Relaxed structures: KSc2AgO4

A uniaxial stress strained KSc2AgO4 along [100]. Positive strain is tensile. Indices refer to the conventional cell of the ordered crystal (C2/m). The atoms and the rest of the lattice relaxed, so that the only stress is the imposed one.

KSc2AgO4 (C2/m), -3% uniaxial strain along [100], relaxed in PBEsol (GPAW):
{"group": "C2/m", "cell": {"a": 12.078, "b": 3.179, "c": 5.545, "beta": 103.53}, "sites": [["Ag", "2a", 0, 0, 0], ["K", "2d", 0, 0.5, 0.5], ["O", "4i", 0.1557, 0, 0.3668], ["O", "4i", 0.1627, 0.5, 0.8729], ["Sc", "4i", 0.245, 0.5, 0.2435]]}

KSc2AgO4 (C2/m), -1.5% uniaxial strain along [100], relaxed in PBEsol (GPAW):
{"group": "C2/m", "cell": {"a": 12.266, "b": 3.191, "c": 5.541, "beta": 106.12}, "sites": [["Ag", "2a", 0, 0, 0], ["K", "2d", 0, 0.5, 0.5], ["O", "4i", 0.1522, 0, 0.3558], ["O", "4i", 0.1672, 0.5, 0.8626], ["Sc", "4i", 0.2429, 0.5, 0.2399]]}

KSc2AgO4 (C2/m), +1.5% uniaxial strain along [100], relaxed in PBEsol (GPAW):
{"group": "C2/m", "cell": {"a": 12.654, "b": 3.199, "c": 5.535, "beta": 108.89}, "sites": [["Ag", "2a", 0, 0, 0], ["K", "2d", 0, 0.5, 0.5], ["O", "4i", 0.15, 0, 0.3447], ["O", "4i", 0.1721, 0.5, 0.8513], ["Sc", "4i", 0.241, 0.5, 0.2363]]}

KSc2AgO4 (C2/m), +3% uniaxial strain along [100], relaxed in PBEsol (GPAW):
{"group": "C2/m", "cell": {"a": 12.842, "b": 3.2, "c": 5.532, "beta": 109.91}, "sites": [["Ag", "2a", 0, 0, 0], ["K", "2d", 0, 0.5, 0.5], ["O", "4i", 0.1499, 0, 0.3409], ["O", "4i", 0.1737, 0.5, 0.8473], ["Sc", "4i", 0.2405, 0.5, 0.2352]]}

KSc2AgO4 (C2/m), +3% uniaxial strain along [100], other dimensions held, relaxed in PBEsol (GPAW):
{"group": "C2/m", "cell": {"a": 12.84, "b": 3.196, "c": 5.553, "beta": 108.2}, "sites": [["Ag", "2a", 0, 0, 0], ["K", "2d", 0, 0.5, 0.5], ["O", "4i", 0.1507, 0, 0.3429], ["O", "4i", 0.1722, 0.5, 0.8522], ["Sc", "4i", 0.2408, 0.5, 0.2354]]}
